Relaxed structures: Ta3W4Mo2

One point defect at a time was put into Ta3W4Mo2: Mo vacancy; Mo-on-Ta antisite (next to 1 Mo, 3 Ta and 4 W); Ta-on-W antisite (next to 3 Mo, 4 Ta and 1 W). The perfect cell has 36 atoms. Its lattice was held, and the atoms relaxed.

Ta3W4Mo2 (P-3m1), relaxed in PBEsol:
{"group": "P-3m1", "cell": {"a": 4.51, "c": 8.248}, "sites": [["Mo", "2d", "1/3", "2/3", 0.2188], ["Ta", "1a", 0, 0, 0], ["Ta", "2d", "1/3", "2/3", 0.5575], ["W", "2c", 0, 0, 0.3337], ["W", "2d", "1/3", "2/3", 0.8893]]}

A neutral Mo vacancy in Ta3W4Mo2 (P-3m1), 36-atom cell, relaxed in r2SCAN:
{"group": "P3m1", "cell": {"a": 9.072, "c": 8.289}, "sites": [["Mo", "1a", 0, 0, 0.7839], ["Mo", "3d", 0.1667, 0.3335, 0.2179], ["Mo", "3d", 0.5015, 0.0029, 0.7813], ["Ta", "1a", 0, 0, 0.4434], ["Ta", "1b", "1/3", "2/3", 0.9992], ["Ta", "1c", "2/3", "1/3", 0.5439], ["Ta", "3d", 0.0015, 0.5008, 0.442], ["Ta", "3d", 0.166, 0.3321, 0.5577], ["Ta", "3d", 0.3347, 0.1673, 0.0006], ["W", "1a", 0, 0, 0.1107], ["W", "1b", "1/3", "2/3", 0.3347], ["W", "1b", "1/3", "2/3", 0.6657], ["W", "1c", "2/3", "1/3", 0.8945], ["W", "3d", 0.1668, 0.3337, 0.8901], ["W", "3d", 0.3345, 0.1673, 0.3339], ["W", "3d", 0.3363, 0.1682, 0.666], ["W", "3d", 0.5016, 0.0032, 0.1123]]}

A neutral Mo vacancy in Ta3W4Mo2 (P-3m1), 36-atom cell, relaxed in PBEsol:
{"group": "P3m1", "cell": {"a": 9.02, "c": 8.248}, "sites": [["Mo", "1b", "1/3", "2/3", 0.7832], ["Mo", "3d", 0.3307, 0.1653, 0.7812], ["Mo", "3d", 0.5, 0.0001, 0.2182], ["Ta", "1a", 0, 0, 0.5458], ["Ta", "1b", "1/3", "2/3", 0.443], ["Ta", "1c", "2/3", "1/3", 0.9997], ["Ta", "3d", 0.0011, 0.5005, 0.5575], ["Ta", "3d", 0.1659, 0.3319, 0.0005], ["Ta", "3d", 0.3346, 0.1673, 0.4421], ["W", "1a", 0, 0, 0.8937], ["W", "1b", "1/3", "2/3", 0.1104], ["W", "1c", "2/3", "1/3", 0.3346], ["W", "1c", "2/3", "1/3", 0.6664], ["W", "3d", 0.1653, 0.3306, 0.6663], ["W", "3d", 0.1661, 0.3322, 0.3333], ["W", "3d", 0.3304, 0.1652, 0.1125], ["W", "3d", 0.5001, 0.0002, 0.8899]]}

A neutral Mo-on-Ta antisite (next to 1 Mo, 3 Ta and 4 W) in Ta3W4Mo2 (P-3m1), 36-atom cell, relaxed in r2SCAN:
{"group": "P3m1", "cell": {"a": 9.072, "c": 8.289}, "sites": [["Mo", "1a", 0, 0, 0.7818], ["Mo", "1c", "2/3", "1/3", 0.2202], ["Mo", "1c", "2/3", "1/3", 0.5581], ["Mo", "3d", 0.0002, 0.5001, 0.7815], ["Mo", "3d", 0.1669, 0.3338, 0.2192], ["Ta", "1a", 0, 0, 0.4432], ["Ta", "1b", "1/3", "2/3", 0.0001], ["Ta", "3d", 0.1666, 0.3332, 0.5577], ["Ta", "3d", 0.3338, 0.1669, 0.9999], ["Ta", "3d", 0.5018, 0.0035, 0.4436], ["W", "1a", 0, 0, 0.1105], ["W", "1b", "1/3", "2/3", 0.3344], ["W", "1b", "1/3", "2/3", 0.6648], ["W", "1c", "2/3", "1/3", 0.8861], ["W", "3d", 0.1665, 0.333, 0.889], ["W", "3d", 0.3331, 0.1665, 0.3337], ["W", "3d", 0.3361, 0.1681, 0.6651], ["W", "3d", 0.5004, 0.0007, 0.1105]]}

A neutral Mo-on-Ta antisite (next to 1 Mo, 3 Ta and 4 W) in Ta3W4Mo2 (P-3m1), 36-atom cell, relaxed in PBEsol:
{"group": "P3m1", "cell": {"a": 9.02, "c": 8.248}, "sites": [["Mo", "1b", "1/3", "2/3", 0.2204], ["Mo", "1b", "1/3", "2/3", 0.5579], ["Mo", "1c", "2/3", "1/3", 0.7815], ["Mo", "3d", 0.1667, 0.3334, 0.7812], ["Mo", "3d", 0.3329, 0.1665, 0.2194], ["Ta", "1a", 0, 0, 0.0001], ["Ta", "1c", "2/3", "1/3", 0.4433], ["Ta", "3d", 0.0005, 0.5003, 0], ["Ta", "3d", 0.1683, 0.3367, 0.4437], ["Ta", "3d", 0.3334, 0.1667, 0.5575], ["W", "1a", 0, 0, 0.334], ["W", "1a", 0, 0, 0.6654], ["W", "1b", "1/3", "2/3", 0.8862], ["W", "1c", "2/3", "1/3", 0.1106], ["W", "3d", 0.0027, 0.5013, 0.6655], ["W", "3d", 0.167, 0.334, 0.1106], ["W", "3d", 0.3337, 0.1669, 0.8889], ["W", "3d", 0.5, 0.0001, 0.3335]]}

A neutral Ta-on-W antisite (next to 3 Mo, 4 Ta and 1 W) in Ta3W4Mo2 (P-3m1), 36-atom cell, relaxed in r2SCAN:
{"group": "P3m1", "cell": {"a": 9.072, "c": 8.289}, "sites": [["Mo", "1a", 0, 0, 0.7824], ["Mo", "1c", "2/3", "1/3", 0.2186], ["Mo", "3d", 0.1664, 0.3328, 0.2185], ["Mo", "3d", 0.5011, 0.0021, 0.7821], ["Ta", "1a", 0, 0, 0.4421], ["Ta", "1b", "1/3", "2/3", 0.0028], ["Ta", "1b", "1/3", "2/3", 0.6662], ["Ta", "1c", "2/3", "1/3", 0.5567], ["Ta", "3d", 0.0004, 0.5002, 0.4425], ["Ta", "3d", 0.1651, 0.3302, 0.5568], ["Ta", "3d", 0.3331, 0.1665, 0.0004], ["W", "1a", 0, 0, 0.1104], ["W", "1b", "1/3", "2/3", 0.3314], ["W", "1c", "2/3", "1/3", 0.8891], ["W", "3d", 0.1667, 0.3334, 0.8895], ["W", "3d", 0.3334, 0.1667, 0.666], ["W", "3d", 0.3336, 0.1668, 0.3338], ["W", "3d", 0.5003, 0.0006, 0.1106]]}

A neutral Ta-on-W antisite (next to 3 Mo, 4 Ta and 1 W) in Ta3W4Mo2 (P-3m1), 36-atom cell, relaxed in PBEsol:
{"group": "P3m1", "cell": {"a": 9.02, "c": 8.248}, "sites": [["Mo", "1a", 0, 0, 0.2188], ["Mo", "1b", "1/3", "2/3", 0.7821], ["Mo", "3d", 0.0005, 0.5003, 0.2188], ["Mo", "3d", 0.3314, 0.1657, 0.7818], ["Ta", "1a", 0, 0, 0.5567], ["Ta", "1b", "1/3", "2/3", 0.4423], ["Ta", "1c", "2/3", "1/3", 0.0025], ["Ta", "1c", "2/3", "1/3", 0.6666], ["Ta", "3d", 0.0027, 0.5014, 0.5567], ["Ta", "3d", 0.1668, 0.3336, 0.0003], ["Ta", "3d", 0.3336, 0.1668, 0.4425], ["W", "1a", 0, 0, 0.8891], ["W", "1b", "1/3", "2/3", 0.1105], ["W", "1c", "2/3", "1/3", 0.3313], ["W", "3d", 0.0001, 0.5, 0.8895], ["W", "3d", 0.1665, 0.3331, 0.3334], ["W", "3d", 0.1666, 0.3333, 0.6663], ["W", "3d", 0.3328, 0.1664, 0.1106]]}
